Computed properties of LaRuGeSi (P21/m)

The starting structure is a calculated one from the Open Quantum Materials Database.

The geometry is from r2SCAN (our DFT code, 500 eV cutoff) under symmetry constraints. Values from the hybrid HSE06 (our DFT code), PBEsol (our DFT code) and the machine-learned potential MACE-MPA-0 follow a separate relaxation.

Computing times, on virtual CPUs of a shared AMD EPYC server
Method | k-points | One run
r2SCAN (our DFT code) | 8×9×5 | 95 s on 1 CPU
PBEsol (our DFT code) | 8×9×5 | 52 s on 1 CPU
SCAN (VASP) | 8×9×5 | not given
HSE06 (our DFT code) | 7×7×4 | 1.7 min on 4 CPUs
MACE-MPA-0 | n/a | under 1 s on 1 CPU
PBEsol+DMFT (w2dynamics) | 8×8×4 | not given
One run is the wall time to compute the 8-atom cell from scratch, at fixed geometry with those k-points, plus any analysis of its bands, orbitals and charges, which differs between methods. DMFT's k-points and times are for primitive cells, which can have fewer atoms, and one run covers its bands and all the iterations of its loop.

HSE06 tends to make a metal's bands too wide and its moments too large, so a GGA is often nearer to measurement. The density of states is a broadened average over interpolated bands, and can be 20% or more from the value at the Fermi level itself.

The crystal is monoclinic (P21/m). Its primitive cell in extended XYZ format, in Å:
8
Lattice="4.5207 0 0.009 0 4.1935 0 -1.8756 0 8.3131" pbc="T T T"
Si 2.801 3.145 4.197
Si -0.156 1.048 4.125
Ge 0.337 3.145 7.513
Ge 2.308 1.048 0.809
Ru 0.576 3.145 5.033
Ru 2.069 1.048 3.289
La 0.069 3.145 1.716
La 2.576 1.048 6.606

Formation energy (eV/atom): r2SCAN gives −0.907, HSE06 gives −0.978, PBEsol gives −0.876, MACE-MPA-0 gives −0.844
Volume per atom (Å³): r2SCAN gives 19.71, HSE06 gives 19.47, PBEsol gives 19.25, MACE-MPA-0 gives 19.77
Bulk modulus (GPa): r2SCAN gives 119, HSE06 gives 123, PBEsol gives 122, MACE-MPA-0 gives 110
Density of states at E_F (states/eV per atom): r2SCAN gives 0.37, HSE06 gives 0.30, PBEsol gives 0.40
Shear modulus (GPa): r2SCAN gives 60, HSE06 gives 65, PBEsol gives 60, MACE-MPA-0 gives 56
Debye temperature from elasticity (K): r2SCAN gives 355, HSE06 gives 370, PBEsol gives 354, MACE-MPA-0 gives 343
Highest phonon at Γ (cm⁻¹): HSE06 gives 410, PBEsol gives 418, MACE-MPA-0 gives 397

It has no band gap in r2SCAN. It has none in HSE06 either. Dynamical mean-field theory (PBEsol+DMFT in w2dynamics; U = 4.7 eV and J = 0.62 eV on Ru d; no 4f states) describes the paramagnet at 600 K. Such results depend on U and J. The paramagnet is a Fermi liquid. It has a mass enhancement of 1.0 and no large unscreened d moment.

At 0 K, PBEsol finds no imaginary vibration at the zone centre.